Relaxed structures: YRh2Ga2

The outermost plane of Ga on both faces of a (100) film of YRh2Ga2 was replaced by Al, Zn or Ge. The film has 20 atoms in its cell. They relaxed, at the in-plane lattice that an earlier step gave it.

A (100) film of YRh2Ga2, about 8 Å thick (on the ordered crystal's own axes), relaxed in PBEsol:
20
Lattice="4.196 0 0 0 9.9026 0 0 0 19.2968" pbc="T T F"
Ga 4.194 5.27 6.017
Ga 2.096 8.703 6.492
Rh 2.096 6.236 6.75
Rh 4.194 0.103 6.751
Y 2.096 2.277 6.797
Rh 4.194 3.923 8.079
Y 4.194 7.527 8.476
Rh 2.096 0.11 8.677
Ga 4.194 1.51 8.753
Ga 2.096 5.056 8.845
Ga 4.194 4.847 10.452
Ga 2.096 8.392 10.544
Rh 4.194 9.793 10.619
Y 2.096 2.376 10.821
Rh 2.096 5.979 11.218
Rh 4.194 3.667 12.547
Y 4.194 7.626 12.5
Rh 2.096 9.8 12.546
Ga 4.194 1.199 12.804
Ga 2.096 4.632 13.28

A (100) film of YRh2Ga2, about 8 Å thick (on the ordered crystal's own axes), with Al for the outermost Ga, relaxed in PBEsol:
20
Lattice="4.196 0 0 0 9.9026 0 0 0 20.2636" pbc="T T F"
Al 4.194 5.28 6.529
Ga 2.096 8.672 6.967
Rh 4.194 0.075 7.223
Rh 2.096 6.206 7.242
Y 2.096 2.289 7.274
Rh 4.194 3.922 8.55
Y 4.194 7.54 8.975
Rh 2.096 0.093 9.147
Ga 4.194 1.492 9.219
Ga 2.096 5.037 9.337
Ga 4.194 4.866 10.926
Ga 2.096 8.411 11.045
Rh 4.194 9.81 11.117
Y 2.096 2.363 11.289
Rh 2.096 5.98 11.714
Rh 4.194 3.696 13.022
Y 4.194 7.614 12.989
Rh 2.096 9.827 13.041
Ga 4.194 1.231 13.296
Al 2.096 4.623 13.734

A (100) film of YRh2Ga2, about 8 Å thick (on the ordered crystal's own axes), with Zn for the outermost Ga, relaxed in PBEsol:
20
Lattice="4.196 0 0 0 9.9026 0 0 0 20.2636" pbc="T T F"
Zn 4.194 5.249 6.583
Ga 2.096 8.832 6.904
Rh 4.194 0.203 7.207
Rh 2.096 6.404 7.219
Y 2.096 2.333 7.305
Rh 4.194 3.892 8.67
Y 4.194 7.558 8.875
Rh 2.096 0.133 9.157
Ga 2.096 5.113 9.246
Ga 4.194 1.503 9.275
Ga 4.194 4.789 11.018
Ga 2.096 8.399 10.989
Rh 4.194 9.769 11.106
Y 2.096 2.345 11.388
Rh 2.096 6.011 11.593
Rh 4.194 3.498 13.044
Y 4.194 7.569 12.959
Rh 2.096 9.7 13.057
Ga 4.194 1.07 13.36
Zn 2.096 4.654 13.68

A (100) film of YRh2Ga2, about 8 Å thick (on the ordered crystal's own axes), with Ge for the outermost Ga, relaxed in PBEsol:
20
Lattice="4.196 0 0 0 9.9026 0 0 0 20.2636" pbc="T T F"
Ge 4.194 5.356 6.423
Ga 2.096 8.647 6.963
Rh 2.096 6.099 7.232
Rh 4.194 0.072 7.272
Y 2.096 2.308 7.295
Rh 4.194 4.019 8.466
Y 4.194 7.571 8.938
Rh 2.096 0.124 9.168
Ga 4.194 1.556 9.241
Ga 2.096 5.043 9.383
Ga 4.194 4.86 10.881
Ga 2.096 8.347 11.023
Rh 4.194 9.778 11.096
Y 2.096 2.332 11.326
Rh 2.096 5.884 11.798
Rh 4.194 3.804 13.031
Y 4.194 7.595 12.969
Rh 2.096 9.83 12.992
Ga 4.194 1.256 13.3
Ge 2.096 4.547 13.841
